Monoclinic Cs2K2Cd4AsP3 from first principles

Cs2K2Cd4AsP3 was derived from CsKCd2P2 (P-3m1) by replacing 25% of the P by As in an ordered pattern.

The geometry is from r2SCAN (our DFT code, 500 eV cutoff) under symmetry constraints. Single-point runs followed with the hybrid HSE06 (VASP). Values from PBEsol (our DFT code) follow a separate relaxation.

Computing times, on virtual CPUs of a shared AMD EPYC server
Method | k-points | One run
r2SCAN (our DFT code) | 6×6×6 | 3.1 min on 2 CPUs
PBEsol (our DFT code) | 6×6×6 | 3.4 min on 1 CPU
TM (VASP) | 6×6×6 | not given
r2SCAN+D3(BJ)-ATM (our DFT code) | 6×6×6 | 83 s on 2 CPUs
HSE06 (VASP) | 3×3×3 | not given
HISS (our DFT code) | 4×4×4 | 1.9 min on 4 CPUs
One run is the wall time to compute the 12-atom cell from scratch, at fixed geometry with those k-points, plus any analysis of its bands, orbitals and charges, which differs between methods. Semilocal runs correct the energies, forces and stresses of HISS (our DFT code) for a coarse k-mesh, and a single run's time leaves them out.

The formation energy's elemental references include orthorhombic P.

The crystal is monoclinic, Cm (No. 8), with a = 22.872 Å, b = 4.452 Å, c = 7.706 Å, β = 109.7°. Its sites are As 2a (0.1333, 0, 0.468); P 2a (0.6348, 0, 0.967), 2a (0.8655, 0, 0.532), 2a (0.3660, 0, 0.033); K 2a (0.7501, 0, 0.751), 2a (0.2514, 0, 0.251); Cd 2a (0.3641, 0, 0.697), 2a (0.8648, 0, 0.198), 2a (0.6356, 0, 0.295), 2a (0.1358, 0, 0.810); Cs 2a (0.9988, 0, 0.997), 2a (0.4997, 0, 0.501).

Property | Method and value
Band gap (eV) | r2SCAN gives 0.54, HSE06 gives 0.86, PBEsol gives 0.17
Formation energy (eV/atom) | r2SCAN gives −0.485, PBEsol gives −0.352
Volume per atom (Å³) | r2SCAN gives 30.78, PBEsol gives 29.87
Bulk modulus (GPa) | PBEsol gives 31
Harmonic-mean electron mass (m_e) | r2SCAN gives 0.066
Harmonic-mean hole mass (m_e) | r2SCAN gives 0.12

In r2SCAN the gap is direct in this ordered cell; the valence edge is mainly As p and P p. The hybrid HISS in our DFT code disagrees on the band gap, giving 1.14 eV.

At 0 K, r2SCAN finds no imaginary vibration at the zone centre.